Computed properties of ZnSn4S4Se (R3m)

This crystal was built from PbSn4S4Se (R3m; itself made from Sn4GeSeTe4 by substitution) by replacing Pb by Zn.

We optimised the atoms and lattice with plane-wave PBEsol in our DFT code, keeping the symmetry. For comparison we relaxed it with the machine-learned potential PET-OMat-S and the hybrid HSE06 (our DFT code).

Computing times, on virtual CPUs of a shared AMD EPYC server
Method | k-points | One run
PBEsol (our DFT code) | 9×9×9 | 2.5 min on 1 CPU
HSE06 (our DFT code) | 9×9×9 | 86 s on 16 CPUs
PET-OMat-S | n/a | under 1 s on 1 CPU
One run is the wall time to compute the 10-atom cell from scratch, at fixed geometry with those k-points, plus any analysis of its bands, orbitals and charges, which differs between methods.

A machine-learned potential finds that this structure, once disturbed, distorts and gains at least 50 meV per atom. The formation energy's elemental references include the S8 molecule.

Method | Formation energy (eV/atom) | Volume per atom (Å³) | Highest TO phonon at Γ (cm⁻¹)
PBEsol | −0.444 | 22.58 | 228
PET-OMat-S | −0.412 | 23.84 | 226
HSE06 | −0.396 | 25.49 | n/a

It has no band gap in PBEsol. Local-orbital PBEsol in the program SIESTA disagrees on the formation energy, giving −0.566 eV/atom. r2SCAN in our DFT code has no result, as it relaxes the crystal to another structure.

At 0 K, PBEsol finds no imaginary vibration at the zone centre, though PET-OMat-S finds it unstable, with imaginary vibration at the zone centre (down to 61i cm⁻¹).

The crystal is trigonal, R3m (No. 160, hexagonal axes), with a = 3.998 Å, c = 48.931 Å. Its sites are S 3a (0, 0, 0.0979), 3a (0, 0, 0.5002), 3a (0, 0, 0.9025), 3a (0, 0, 0.3047); Se 3a (0, 0, 0.6924); Sn 3a (0, 0, 0.3977), 3a (0, 0, 0.7998), 3a (0, 0, 0.2020), 3a (0, 0, 0.6041); Zn 3a (0, 0, 0.9987). Zn has 3 S at 2.67 and 3 Se at 2.66 Å.